Relaxed structures: TiFe3Al2

In TiFe3Al2, every Fe atom was replaced by Cr, Co, Ni or Cu. Each began in the structure of TiFe3Al2, and the atoms and the lattice relaxed within its symmetry.

TiFe3Al2 (P4/mmm), spin-polarized, relaxed in HSE06 (doubtful):
{"group": "P4/mmm", "cell": {"a": 2.959, "c": 8.452}, "sites": [["Al", "2g", 0, 0, 0.3266], ["Fe", "1d", 0.5, 0.5, 0.5], ["Fe", "2h", 0.5, 0.5, 0.1712], ["Ti", "1a", 0, 0, 0]]}

TiCr3Al2 (P4/mmm), spin-polarized, relaxed in r2SCAN (doubtful):
{"group": "P4/mmm", "cell": {"a": 3.057, "c": 9.235}, "sites": [["Al", "2g", 0, 0, 0.3311], ["Cr", "1d", 0.5, 0.5, 0.5], ["Cr", "2h", 0.5, 0.5, 0.1691], ["Ti", "1a", 0, 0, 0]]}

TiNi3Al2 (P4/mmm), relaxed in r2SCAN:
{"group": "P4/mmm", "cell": {"a": 2.846, "c": 9.08}, "sites": [["Al", "2g", 0, 0, 0.3403], ["Ni", "1d", 0.5, 0.5, 0.5], ["Ni", "2h", 0.5, 0.5, 0.1833], ["Ti", "1a", 0, 0, 0]]}

TiCu3Al2 (P4/mmm), spin-polarized, relaxed in r2SCAN:
{"group": "P4/mmm", "cell": {"a": 2.899, "c": 9.513}, "sites": [["Al", "2g", 0, 0, 0.3358], ["Cu", "1d", 0.5, 0.5, 0.5], ["Cu", "2h", 0.5, 0.5, 0.1842], ["Ti", "1a", 0, 0, 0]]}

TiCu3Al2 (P4/mmm), spin-polarized, relaxed in HSE06:
{"group": "P4/mmm", "cell": {"a": 2.924, "c": 9.551}, "sites": [["Al", "2g", 0, 0, 0.3362], ["Cu", "1d", 0.5, 0.5, 0.5], ["Cu", "2h", 0.5, 0.5, 0.185], ["Ti", "1a", 0, 0, 0]]}
